Relaxed structures: La2Zn6Ge3

In La2Zn6Ge3, one Zn atom in 18 (7-fold site) was replaced by Al, Ga or In. All runs used one cell of 33 atoms, in which the atoms and the lattice relaxed.

La2Zn6Ge3 (started in P-62m), relaxed in HSE06:
{"group": "P31m", "cell": {"a": 7.723, "c": 4.148}, "sites": [["Ge", "3c", 0, 0.3783, 0.5], ["La", "2b", "1/3", "2/3", 0.9999], ["Zn", "3c", 0, 0.1889, 0.0001], ["Zn", "3c", 0, 0.7102, 0.5]]}

Al substituting for Zn (7-fold site) in La2Zn6Ge3 (P-62m), 1 in 18, relaxed in r2SCAN:
33
Lattice="-3.8477 -6.655 4.1322 7.6872 0.0047 4.1322 -3.8396 6.6504 4.1324" pbc="T T T"
Zn -1.106 -1.913 2.076
Zn 2.21 0.001 2.076
Al -1.088 1.884 2.066
Zn -3.12 -5.425 4.125
La -0.004 -4.432 4.129
La -3.845 -2.215 4.131
La 3.84 -2.212 4.129
Zn 0.717 -1.241 4.127
Zn -1.434 -0.006 4.129
Zn 6.258 -0.011 4.125
Zn 0.722 1.239 4.129
La 3.841 2.222 4.131
Zn -3.118 5.401 4.132
Zn 2.73 -4.728 6.144
Ge -2.378 -4.124 6.193
Ge 1.448 -2.508 6.196
Zn -1.095 -1.894 6.197
Zn -5.471 0.002 6.197
Ge -2.897 0.006 6.196
Zn 2.188 0.001 6.197
Ge 4.76 -0.002 6.193
Ge 1.443 2.511 6.196
Ge -2.39 4.14 6.198
Zn 2.734 4.739 6.197
Zn -1.108 1.92 6.254
La -3.84 -2.211 8.271
Zn 0.719 -1.245 8.27
Zn -1.433 -0.007 8.272
Zn 0.722 1.238 8.272
La 3.835 2.22 8.271
Ge 1.461 -2.53 10.331
Ge -2.908 0.011 10.334
Ge 1.445 2.524 10.334

Al substituting for Zn (7-fold site) in La2Zn6Ge3 (P-62m), 1 in 18, relaxed in PBEsol:
33
Lattice="-3.8145 -6.5968 4.086 7.6202 0.0051 4.086 -3.8058 6.5918 4.0862" pbc="T T T"
Zn -1.086 -1.878 2.049
Zn 2.169 0.001 2.049
Al -1.069 1.852 2.043
Zn -3.086 -5.369 4.076
La -0.002 -4.393 4.082
La -3.812 -2.197 4.086
La 3.805 -2.194 4.082
Zn 0.716 -1.24 4.081
Zn -1.431 -0.009 4.087
Zn 6.193 -0.011 4.076
Zn 0.723 1.235 4.087
La 3.809 2.202 4.086
Zn -3.088 5.348 4.089
Zn 2.717 -4.706 6.091
Ge -2.342 -4.068 6.125
Ge 1.448 -2.508 6.128
Zn -1.076 -1.863 6.131
Zn -5.442 0.002 6.127
Ge -2.897 0.004 6.128
Zn 2.151 0 6.131
Ge 4.694 -0.006 6.125
Ge 1.445 2.51 6.128
Ge -2.357 4.083 6.128
Zn 2.719 4.714 6.127
Zn -1.088 1.884 6.169
La -3.807 -2.193 8.177
Zn 0.716 -1.24 8.174
Zn -1.43 -0.004 8.178
Zn 0.718 1.237 8.178
La 3.802 2.201 8.177
Ge 1.452 -2.516 10.216
Ge -2.907 0.009 10.216
Ge 1.446 2.522 10.216

Al substituting for Zn (7-fold site) in La2Zn6Ge3 (P-62m), 1 in 18, relaxed in HSE06:
33
Lattice="-3.8667 -6.6905 4.1482 7.7275 0.0034 4.1482 -3.8608 6.6872 4.1483" pbc="T T T"
Zn -1.113 -1.928 2.082
Zn 2.226 0 2.082
Al -1.101 1.907 2.073
Zn -3.131 -5.443 4.139
La -0.005 -4.456 4.146
La -3.864 -2.227 4.148
La 3.862 -2.224 4.146
Zn 0.726 -1.258 4.142
Zn -1.453 -0.004 4.147
Zn 6.279 -0.01 4.139
Zn 0.73 1.257 4.147
La 3.861 2.233 4.148
Zn -3.13 5.421 4.148
Zn 2.741 -4.748 6.174
Ge -2.393 -4.141 6.217
Ge 1.461 -2.53 6.219
Zn -1.106 -1.914 6.222
Zn -5.49 0.003 6.221
Ge -2.922 0.005 6.221
Zn 2.21 0.001 6.222
Ge 4.783 0.002 6.217
Ge 1.457 2.533 6.221
Ge -2.398 4.153 6.222
Zn 2.743 4.756 6.221
Zn -1.116 1.934 6.273
La -3.861 -2.226 8.302
Zn 0.73 -1.264 8.302
Zn -1.453 -0.007 8.305
Zn 0.732 1.255 8.305
La 3.858 2.23 8.302
Ge 1.475 -2.554 10.371
Ge -2.936 0.011 10.373
Ge 1.459 2.548 10.373

Ga substituting for Zn (7-fold site) in La2Zn6Ge3 (P-62m), 1 in 18, relaxed in r2SCAN:
33
Lattice="-3.8454 -6.6585 4.1322 7.6892 0.001 4.1322 -3.8443 6.6585 4.1331" pbc="T T T"
Zn -1.104 -1.916 2.068
Zn 2.211 -0.001 2.068
Ga -1.114 1.929 2.067
Zn -3.109 -5.432 4.129
La -0.004 -4.436 4.128
La -3.842 -2.221 4.138
La 3.843 -2.214 4.128
Zn 0.719 -1.246 4.125
Zn -1.432 -0.021 4.128
Zn 6.259 -0.023 4.129
Zn 0.734 1.23 4.128
La 3.844 2.217 4.138
Zn -3.125 5.413 4.147
Zn 2.736 -4.739 6.144
Ge -2.359 -4.126 6.199
Ge 1.451 -2.514 6.194
Zn -1.091 -1.899 6.215
Zn -5.466 0.017 6.186
Ge -2.895 0.007 6.193
Zn 2.19 -0.005 6.215
Ge 4.753 -0.02 6.199
Ge 1.441 2.511 6.193
Ge -2.389 4.139 6.199
Zn 2.718 4.743 6.186
Zn -1.107 1.917 6.254
La -3.843 -2.217 8.265
Zn 0.717 -1.242 8.257
Zn -1.437 -0.003 8.27
Zn 0.721 1.243 8.27
La 3.841 2.22 8.265
Ge 1.439 -2.493 10.333
Ge -2.909 0.013 10.334
Ge 1.443 2.526 10.334

Ga substituting for Zn (7-fold site) in La2Zn6Ge3 (P-62m), 1 in 18, relaxed in PBEsol:
33
Lattice="-3.81 -6.5989 4.0859 7.6198 0.0001 4.0859 -3.8104 6.5998 4.0871" pbc="T T T"
Zn -1.084 -1.882 2.045
Zn 2.171 -0.002 2.045
Ga -1.094 1.895 2.044
Zn -3.076 -5.373 4.08
La -3.808 -2.201 4.093
Zn 0.718 -1.244 4.081
Zn -1.428 -0.021 4.086
Zn 6.192 -0.023 4.08
Zn 0.732 1.227 4.086
La 3.811 2.197 4.093
Zn -3.094 5.359 4.1
Zn 2.722 -4.714 6.091
Ge -2.325 -4.072 6.129
Ge 1.451 -2.513 6.126
Zn -1.072 -1.866 6.142
Zn -5.437 0.017 6.119
Ge -2.894 0.006 6.126
Zn 2.152 -0.005 6.142
Ge 4.689 -0.022 6.129
Ge 1.442 2.509 6.126
Ge -2.357 4.083 6.13
Zn 2.703 4.717 6.119
Zn -1.087 1.883 6.166
La -3.808 -2.197 8.172
Zn 0.714 -1.237 8.164
Zn -1.433 0 8.178
Zn 0.717 1.241 8.178
La -3.811 2.203 8.168
La 3.806 2.199 8.172
La -0.002 4.402 8.168
Ge 1.435 -2.486 10.217
Ge -2.908 0.012 10.217
Ge 1.444 2.524 10.217

Ga substituting for Zn (7-fold site) in La2Zn6Ge3 (P-62m), 1 in 18, relaxed in HSE06:
33
Lattice="-3.8657 -6.6944 4.1484 7.7304 0.0006 4.1484 -3.865 6.6943 4.1489" pbc="T T T"
Zn -1.113 -1.933 2.077
Zn 2.23 -0.003 2.077
Ga -1.122 1.943 2.073
Zn -3.123 -5.449 4.144
La -0.004 -4.46 4.145
La 3.865 -2.226 4.145
Zn 0.729 -1.262 4.141
Zn -1.452 -0.016 4.145
Zn 6.28 -0.02 4.144
Zn 0.74 1.249 4.145
La -3.862 -2.231 4.154
La 3.864 2.229 4.154
Zn -3.136 5.431 4.159
Zn 2.746 -4.757 6.173
Ge -2.374 -4.143 6.222
Ge 1.464 -2.535 6.218
Zn -1.101 -1.916 6.236
Zn -5.488 0.016 6.213
Ge -2.921 0.006 6.219
Zn 2.21 -0.004 6.236
Ge 4.775 -0.016 6.222
Ge 1.455 2.533 6.219
Ge -2.397 4.153 6.223
Zn 2.73 4.76 6.213
Zn -1.115 1.932 6.275
La -3.863 -2.231 8.297
Zn 0.728 -1.261 8.293
Zn -1.456 -0.004 8.304
Zn 0.731 1.259 8.304
La 3.863 2.23 8.297
Ge 1.457 -2.524 10.372
Ge -2.937 0.013 10.374
Ge 1.457 2.55 10.374

In substituting for Zn (7-fold site) in La2Zn6Ge3 (P-62m), 1 in 18, relaxed in r2SCAN:
33
Lattice="-3.8703 -6.6927 4.1385 7.7312 0.0054 4.1385 -3.8602 6.686 4.137" pbc="T T T"
Zn -1.113 -1.937 2.068
Zn 2.234 -0.004 2.068
In -1.101 1.907 2.081
Zn -3.093 -5.474 4.123
La -3.866 -2.23 4.144
Zn 0.729 -1.263 4.133
Zn 6.287 -0.059 4.123
La 3.864 2.233 4.144
Zn -1.44 -0.067 4.153
Zn 0.779 1.214 4.153
Zn -3.14 5.438 4.18
Zn 2.75 -4.763 6.159
Ge -2.294 -4.131 6.21
Ge 1.463 -2.535 6.205
Zn -1.087 -1.887 6.24
Ge 4.724 -0.079 6.21
Zn -5.492 0.031 6.178
Ge -2.917 0.015 6.199
Zn 2.178 -0.003 6.24
Zn -1.114 1.93 6.241
Ge 1.446 2.533 6.199
Ge -2.395 4.148 6.206
Zn 2.719 4.771 6.178
Zn 0.711 -1.231 8.244
La -3.856 -2.208 8.28
Zn -1.445 0.011 8.273
Zn 0.714 1.257 8.273
La -3.854 2.235 8.268
La 3.84 2.236 8.28
La -0.009 4.455 8.268
Ge 1.401 -2.426 10.348
Ge -2.917 0.014 10.347
Ge 1.446 2.533 10.347

In substituting for Zn (7-fold site) in La2Zn6Ge3 (P-62m), 1 in 18, relaxed in PBEsol:
33
Lattice="-3.8345 -6.6321 4.0925 7.6608 0.0047 4.0925 -3.8255 6.6259 4.0909" pbc="T T T"
Zn -1.092 -1.902 2.047
Zn 2.193 -0.006 2.047
In -1.086 1.88 2.058
Zn -3.06 -5.415 4.073
La -3.832 -2.212 4.101
Zn 0.728 -1.261 4.089
Zn -1.436 -0.068 4.109
Zn 6.219 -0.058 4.073
Zn 0.777 1.21 4.109
La 3.831 2.213 4.101
Zn -3.108 5.384 4.134
Zn 2.736 -4.739 6.112
Ge -2.263 -4.079 6.14
Ge 1.463 -2.534 6.139
Ge 4.664 -0.08 6.14
Zn -5.458 0.034 6.111
Ge -2.913 0.012 6.132
Ge 1.446 2.529 6.132
Ge -2.362 4.091 6.136
Zn 2.7 4.744 6.111
Zn -1.068 -1.856 6.166
Zn 2.141 -0.003 6.166
Zn -1.092 1.892 6.151
La -3.822 -2.189 8.186
Zn 0.708 -1.226 8.152
Zn -1.442 0.014 8.183
Zn 0.709 1.256 8.183
La -3.816 2.214 8.174
La 3.807 2.215 8.186
La -0.01 4.412 8.174
Ge 1.396 -2.418 10.233
Ge -2.918 0.015 10.23
Ge 1.447 2.535 10.23

In substituting for Zn (7-fold site) in La2Zn6Ge3 (P-62m), 1 in 18, relaxed in HSE06:
33
Lattice="-3.8892 -6.7277 4.1543 7.771 0.0043 4.1543 -3.8812 6.7224 4.1531" pbc="T T T"
Zn -1.121 -1.954 2.077
Zn 2.253 -0.007 2.077
In -1.111 1.925 2.085
Zn -3.107 -5.488 4.138
Zn 0.738 -1.278 4.149
Zn 6.307 -0.053 4.138
La -3.884 -2.24 4.159
Zn -1.461 -0.059 4.167
Zn 0.781 1.236 4.167
La 3.882 2.244 4.159
Zn -3.151 5.458 4.19
Zn 2.76 -4.78 6.191
Ge -2.311 -4.151 6.232
Ge 1.475 -2.555 6.23
Ge 4.75 -0.074 6.232
Zn -5.512 0.029 6.208
Ge -2.942 0.014 6.225
Ge 1.459 2.555 6.225
Ge -2.404 4.164 6.229
Zn 2.731 4.788 6.208
Zn -1.098 -1.906 6.258
Zn 2.2 -0.002 6.258
Zn -1.123 1.945 6.261
La -3.876 -2.222 8.311
Zn 0.722 -1.251 8.281
Zn -1.465 0.01 8.307
Zn 0.724 1.273 8.307
La -3.875 2.247 8.3
La 3.862 2.245 8.311
La -0.008 4.479 8.3
Ge 1.42 -2.459 10.387
Ge -2.945 0.014 10.386
Ge 1.46 2.558 10.386
